Relaxed structures: K2Hg2BiSb

One point defect at a time was put into K2Hg2BiSb: Bi vacancy; Hg-on-Bi antisite; Bi-on-Sb antisite. The perfect cell has 24 atoms. Its lattice was held, and the atoms relaxed.

A neutral Bi vacancy in K2Hg2BiSb (P-6m2), 24-atom cell, spin-polarized, relaxed in PBEsol (VASP):
{"group": "P-6m2", "cell": {"a": 9.761, "c": 10.216}, "sites": [["Bi", "3j", 0.0025, 0.5012, 0], ["Hg", "1b", 0, 0, 0.5], ["Hg", "1e", "2/3", "1/3", 0], ["Hg", "3j", 0.1542, 0.3085, 0], ["Hg", "3k", 0.0005, 0.5002, 0.5], ["K", "2h", "1/3", "2/3", 0.2531], ["K", "6n", 0.3422, 0.1711, 0.2536], ["Sb", "1f", "2/3", "1/3", 0.5], ["Sb", "3k", 0.1661, 0.3323, 0.5]]}

A neutral Hg-on-Bi antisite in K2Hg2BiSb (P-6m2), 24-atom cell, spin-polarized, relaxed in PBEsol (VASP):
{"group": "P-6m2", "cell": {"a": 9.761, "c": 10.216}, "sites": [["Bi", "3j", 0.0008, 0.5004, 0], ["Hg", "1a", 0, 0, 0], ["Hg", "1b", 0, 0, 0.5], ["Hg", "1e", "2/3", "1/3", 0], ["Hg", "3j", 0.164, 0.328, 0], ["Hg", "3k", 0.0002, 0.5001, 0.5], ["K", "2h", "1/3", "2/3", 0.2549], ["K", "6n", 0.3396, 0.1698, 0.2541], ["Sb", "1f", "2/3", "1/3", 0.5], ["Sb", "3k", 0.1661, 0.3323, 0.5]]}

A neutral Bi-on-Sb antisite in K2Hg2BiSb (P-6m2), 24-atom cell, relaxed in PBEsol (VASP):
{"group": "P-6m2", "cell": {"a": 9.761, "c": 10.216}, "sites": [["Bi", "1b", 0, 0, 0.5], ["Bi", "1c", "1/3", "2/3", 0], ["Bi", "3j", 0.3334, 0.1667, 0], ["Hg", "1a", 0, 0, 0], ["Hg", "1d", "1/3", "2/3", 0.5], ["Hg", "3j", 0.5, 0.0001, 0], ["Hg", "3k", 0.3399, 0.17, 0.5], ["K", "2i", "2/3", "1/3", 0.2555], ["K", "6n", 0.167, 0.3341, 0.2561], ["Sb", "3k", 0.0013, 0.5006, 0.5]]}
